Relaxed structures: PdPtSn

In PdPtSn, one Pt atom in 9 was replaced by Ni, Ga or Ag. All runs used one cell of 27 atoms, in which the atoms and the lattice relaxed.

PdPtSn (P-62m), relaxed in r2SCAN:
{"group": "P-62m", "cell": {"a": 7.292, "c": 3.396}, "sites": [["Pd", "3f", 0, 0.6214, 0], ["Pt", "3g", 0, 0.2868, 0.5], ["Sn", "1a", 0, 0, 0], ["Sn", "2d", "1/3", "2/3", 0.5]]}

PdPtSn (P-62m), relaxed in PBEsol:
{"group": "P-62m", "cell": {"a": 7.372, "c": 3.231}, "sites": [["Pd", "3f", 0, 0.6273, 0], ["Pt", "3g", 0, 0.2931, 0.5], ["Sn", "1a", 0, 0, 0], ["Sn", "2d", "1/3", "2/3", 0.5]]}

PdPtSn (P-62m), relaxed in r2SCAN+rVV10:
{"group": "P-62m", "cell": {"a": 7.3, "c": 3.334}, "sites": [["Pd", "3f", 0, 0.377, 0], ["Pt", "3g", 0, 0.7113, 0.5], ["Sn", "1a", 0, 0, 0], ["Sn", "2d", "1/3", "2/3", 0.5]]}

PdPtSn (P-62m), relaxed in HSE06:
{"group": "P-62m", "cell": {"a": 7.257, "c": 3.406}, "sites": [["Pd", "3f", 0, 0.6193, 0], ["Pt", "3g", 0, 0.2847, 0.5], ["Sn", "1a", 0, 0, 0], ["Sn", "2d", "1/3", "2/3", 0.5]]}

Ni substituting for Pt in PdPtSn (P-62m), 1 in 9, relaxed in r2SCAN:
27
Lattice="3.6278 6.3065 0 -7.2556 0 0 0.0001 0 10.1417" pbc="T T T"
Pd -4.484 0 0.035
Pd -1.395 2.356 0.04
Pd 2.233 3.95 0.04
Sn -0.042 0 0.058
Ni -2.073 0 1.691
Pt 1.045 1.841 1.69
Sn -3.589 2.033 1.691
Sn 0.038 4.273 1.691
Pt -2.583 4.465 1.69
Pd -4.484 0 3.345
Sn -0.041 0 3.323
Pd -1.394 2.357 3.34
Pd 2.233 3.95 3.34
Pt -6.22 1.794 5.017
Pt -2.592 4.512 5.017
Pt -2.079 0 5.072
Sn -3.626 2.109 5.067
Sn 0.002 4.197 5.067
Sn -7.234 0 6.761
Pd -4.507 0 6.761
Pd -1.367 2.397 6.761
Pd -4.995 3.91 6.761
Pt -2.08 0 8.45
Pt -6.22 1.794 8.505
Sn -3.626 2.109 8.456
Sn 0.002 4.197 8.456
Pt -2.592 4.512 8.505

Ni substituting for Pt in PdPtSn (P-62m), 1 in 9, relaxed in PBEsol:
27
Lattice="3.6683 6.3673 -0.0001 -7.3366 0 0.0002 -0.0002 0 9.6707" pbc="T T T"
Pd -4.575 0 0.03
Sn -0.048 0 0.047
Pd -1.388 2.345 0.037
Pd 2.281 4.023 0.037
Ni -2.142 0 1.607
Pt 1.078 1.888 1.613
Sn -3.633 2.058 1.611
Sn 0.035 4.309 1.611
Pt -2.59 4.479 1.613
Pd -4.574 0 3.194
Sn -0.052 0 3.177
Pd -1.39 2.344 3.187
Pd 2.278 4.024 3.187
Pt -6.265 1.852 4.775
Sn -3.666 2.128 4.831
Sn 0.002 4.239 4.831
Pt -2.597 4.515 4.775
Pt -2.149 0 4.862
Sn -7.308 0 6.448
Pd -4.609 0 6.448
Pd -1.354 2.392 6.447
Pd -5.022 3.975 6.447
Pt -2.148 0 8.036
Pt -6.265 1.853 8.119
Sn -3.666 2.127 8.063
Sn 0.003 4.24 8.063
Pt -2.597 4.514 8.118

Ni substituting for Pt in PdPtSn (P-62m), 1 in 9, relaxed in r2SCAN+rVV10:
27
Lattice="3.6344 6.3129 -0.0001 -7.2688 0 0.0001 -0.0002 0 9.9526" pbc="T T T"
Pd -4.504 0 0.033
Pd -1.391 2.348 0.039
Pd 2.243 3.964 0.039
Sn -0.048 0 0.056
Ni -2.095 0 1.658
Pt 1.054 1.852 1.659
Sn -3.598 2.038 1.659
Sn 0.036 4.274 1.659
Pt -2.581 4.461 1.659
Pd -4.504 0 3.284
Sn -0.049 0 3.262
Pd -1.391 2.348 3.279
Pd 2.243 3.965 3.279
Pt -6.223 1.808 4.918
Pt -2.589 4.505 4.917
Pt -2.097 0 4.99
Sn -3.632 2.111 4.972
Sn 0.002 4.202 4.972
Sn -7.241 0 6.635
Pd -4.531 0 6.635
Pd -1.36 2.392 6.635
Pd -4.994 3.921 6.635
Pt -2.097 0 8.281
Sn -3.632 2.11 8.298
Sn 0.002 4.202 8.298
Pt -6.223 1.808 8.353
Pt -2.589 4.505 8.352

Ni substituting for Pt in PdPtSn (P-62m), 1 in 9, relaxed in HSE06:
27
Lattice="3.608 6.2715 0 -7.2161 0 0 0 0 10.1862" pbc="T T T"
Pd -4.445 0 0.032
Pd -1.39 2.363 0.034
Pd 2.218 3.908 0.034
Sn -0.047 0 0.059
Ni -2.051 0 1.696
Pt 1.032 1.813 1.698
Sn -3.568 2.025 1.698
Sn 0.04 4.246 1.698
Pt -2.576 4.459 1.698
Sn -0.048 0 3.335
Pd -4.445 0 3.364
Pd -1.391 2.363 3.361
Pd 2.217 3.909 3.361
Pt -6.196 1.768 5.044
Pt -2.588 4.504 5.044
Pt -2.05 0 5.1
Sn -3.606 2.096 5.087
Sn 0.002 4.175 5.087
Sn -7.193 0 6.791
Pd -4.466 0 6.791
Pd -1.369 2.4 6.791
Pd -4.977 3.871 6.791
Pt -2.049 0 8.483
Pt -6.196 1.769 8.537
Sn -3.607 2.096 8.496
Sn 0.001 4.176 8.496
Pt -2.588 4.503 8.537

Ga substituting for Pt in PdPtSn (P-62m), 1 in 9, relaxed in r2SCAN:
27
Lattice="3.7569 6.4318 0.0009 -7.5137 0 -0.0019 0.0024 0 9.7425" pbc="T T T"
Pd -4.505 0 0.099
Pd -1.614 2.117 0.145
Pd 2.143 4.314 0.146
Ga -2.331 0 1.621
Pt 1.021 1.812 1.624
Sn -3.968 2.341 1.624
Sn -0.211 4.091 1.625
Pt -2.736 4.62 1.623
Pd -4.502 0 3.147
Pd -1.615 2.115 3.1
Pd 2.142 4.317 3.1
Sn -7.424 0 3.354
Pt -6.328 1.949 4.779
Pt -2.571 4.483 4.78
Sn -3.715 2.126 4.905
Sn 0.041 4.306 4.906
Pt -2.141 0 5.016
Sn -7.367 0 6.493
Pd -4.714 0 6.494
Pd -1.285 2.427 6.495
Pd -5.042 4.005 6.494
Pt -2.141 0 7.975
Sn -3.717 2.125 8.086
Sn 0.04 4.307 8.087
Pt -6.33 1.95 8.206
Pt -2.573 4.482 8.207
Sn -7.422 0 9.632

Ga substituting for Pt in PdPtSn (P-62m), 1 in 9, relaxed in PBEsol:
27
Lattice="3.7522 6.4604 0.0008 -7.5044 0 -0.0017 0.0022 0 9.456" pbc="T T T"
Pd -4.551 0 0.085
Pd -1.527 2.179 0.101
Pd 2.225 4.282 0.101
Ga -2.323 0 1.576
Pt -6.43 1.844 1.573
Sn -3.895 2.333 1.576
Sn -0.143 4.128 1.577
Pt -2.677 4.616 1.574
Pd -1.526 2.178 3.05
Pd -4.55 0 3.066
Pd 2.226 4.282 3.05
Sn -7.411 0 3.234
Pt -6.351 1.969 4.67
Sn -3.738 2.135 4.748
Sn 0.015 4.326 4.749
Pt -2.598 4.492 4.671
Pt -2.183 0 4.826
Sn -7.412 0 6.302
Pd -4.748 0 6.303
Pd -1.324 2.413 6.304
Pd -5.076 4.047 6.303
Pt -2.184 0 7.781
Pt -6.352 1.97 7.935
Sn -3.739 2.134 7.861
Sn 0.013 4.326 7.861
Pt -2.6 4.491 7.936
Sn -7.411 0 9.37

Ga substituting for Pt in PdPtSn (P-62m), 1 in 9, relaxed in r2SCAN+rVV10:
27
Lattice="3.7442 6.4291 -0.0001 -7.4884 0 0.0003 -0.0004 0 9.6152" pbc="T T T"
Pd -4.507 0 0.093
Pd -1.567 2.147 0.123
Pd 2.177 4.283 0.123
Ga -2.316 0 1.602
Pt 1.045 1.82 1.603
Sn -3.917 2.329 1.603
Sn -0.173 4.1 1.602
Pt -2.699 4.61 1.603
Pd -4.507 0 3.112
Pd -1.568 2.146 3.082
Pd 2.176 4.283 3.082
Sn -7.404 0 3.3
Pt -6.328 1.95 4.726
Pt -2.583 4.479 4.726
Sn -3.72 2.126 4.835
Sn 0.024 4.303 4.835
Pt -2.155 0 4.928
Sn -7.369 0 6.41
Pd -4.717 0 6.41
Pd -1.307 2.418 6.41
Pd -5.051 4.011 6.41
Pt -2.155 0 7.893
Sn -3.72 2.126 7.986
Sn 0.024 4.303 7.985
Pt -6.327 1.95 8.094
Pt -2.583 4.48 8.094
Sn -7.404 0 9.521

Ga substituting for Pt in PdPtSn (P-62m), 1 in 9, relaxed in HSE06:
27
Lattice="3.7364 6.4293 -0.0003 -7.4727 0 0.0006 -0.0009 0 9.716" pbc="T T T"
Pd -4.472 0 0.095
Pd -1.573 2.143 0.124
Pd 2.164 4.286 0.123
Ga -2.306 0 1.619
Pt 1.047 1.802 1.62
Sn -3.913 2.354 1.619
Sn -0.176 4.075 1.619
Pt -2.689 4.627 1.621
Pd -4.472 0 3.144
Pd -1.573 2.143 3.115
Pd 2.163 4.286 3.115
Sn -7.373 0 3.34
Pt -6.324 1.943 4.79
Pt -2.587 4.487 4.79
Sn -3.713 2.124 4.889
Sn 0.023 4.305 4.888
Pt -2.139 0 4.972
Sn -7.363 0 6.478
Pd -4.704 0 6.478
Pd -1.32 2.427 6.478
Pd -5.057 4.002 6.478
Pt -2.139 0 7.982
Sn -3.714 2.124 8.066
Sn 0.023 4.306 8.066
Pt -6.324 1.943 8.165
Pt -2.588 4.487 8.165
Sn -7.373 0 9.616

Ag substituting for Pt in PdPtSn (P-62m), 1 in 9, relaxed in r2SCAN:
{"group": "Amm2", "cell": {"a": 9.976, "b": 12.758, "c": 7.384}, "sites": [["Ag", "2b", 0.5, 0, 0.7066], ["Pd", "2a", 0, 0, 0.3765], ["Pd", "4c", 0.3365, 0, 0.3821], ["Pd", "4d", 0, 0.1875, 0.8164], ["Pd", "8f", 0.336, 0.1831, 0.8048], ["Pt", "4c", 0.1643, 0, 0.7133], ["Pt", "4e", 0.5, 0.1413, 0.1379], ["Pt", "8f", 0.1664, 0.1476, 0.1485], ["Sn", "2a", 0, 0, 0.0059], ["Sn", "4c", 0.3259, 0, 0.0079], ["Sn", "4e", 0.5, 0.1733, 0.4883], ["Sn", "8f", 0.1667, 0.1655, 0.5016]]}

Ag substituting for Pt in PdPtSn (P-62m), 1 in 9, relaxed in PBEsol:
{"group": "Amm2", "cell": {"a": 9.649, "b": 12.811, "c": 7.413}, "sites": [["Ag", "2a", 0, 0, 0.7015], ["Pd", "2b", 0.5, 0, 0.3717], ["Pd", "4c", 0.1643, 0, 0.3775], ["Pd", "4e", 0.5, 0.1868, 0.819], ["Pd", "8f", 0.1644, 0.1817, 0.8077], ["Pt", "4c", 0.3386, 0, 0.7095], ["Pt", "4d", 0, 0.1438, 0.1415], ["Pt", "8f", 0.3318, 0.1491, 0.1495], ["Sn", "2b", 0.5, 0, 0.0072], ["Sn", "4c", 0.1724, 0, 0.0049], ["Sn", "4d", 0, 0.1725, 0.4902], ["Sn", "8f", 0.3335, 0.1655, 0.5014]]}

Ag substituting for Pt in PdPtSn (P-62m), 1 in 9, relaxed in r2SCAN+rVV10:
{"group": "Amm2", "cell": {"a": 9.823, "b": 12.755, "c": 7.383}, "sites": [["Ag", "2b", 0.5, 0, 0.7045], ["Pd", "2a", 0, 0, 0.3747], ["Pd", "4c", 0.3361, 0, 0.3806], ["Pd", "4d", 0, 0.1875, 0.8175], ["Pd", "8f", 0.3359, 0.1825, 0.8057], ["Pt", "4c", 0.163, 0, 0.7121], ["Pt", "4e", 0.5, 0.1422, 0.1393], ["Pt", "8f", 0.1676, 0.1481, 0.1488], ["Sn", "2a", 0, 0, 0.0069], ["Sn", "4c", 0.3266, 0, 0.0065], ["Sn", "4e", 0.5, 0.1731, 0.4889], ["Sn", "8f", 0.1666, 0.1655, 0.5016]]}

Ag substituting for Pt in PdPtSn (P-62m), 1 in 9, relaxed in HSE06:
{"group": "Amm2", "cell": {"a": 9.986, "b": 12.709, "c": 7.358}, "sites": [["Ag", "2a", 0, 0, 0.7081], ["Pd", "2b", 0.5, 0, 0.3773], ["Pd", "4c", 0.1641, 0, 0.3834], ["Pd", "4e", 0.5, 0.1884, 0.8149], ["Pd", "8f", 0.1648, 0.184, 0.8047], ["Pt", "4c", 0.3358, 0, 0.7147], ["Pt", "4d", 0, 0.1405, 0.1383], ["Pt", "8f", 0.3336, 0.1467, 0.1473], ["Sn", "2b", 0.5, 0, 0.0053], ["Sn", "4c", 0.1738, 0, 0.0078], ["Sn", "4d", 0, 0.1738, 0.4886], ["Sn", "8f", 0.3335, 0.1655, 0.5014]]}
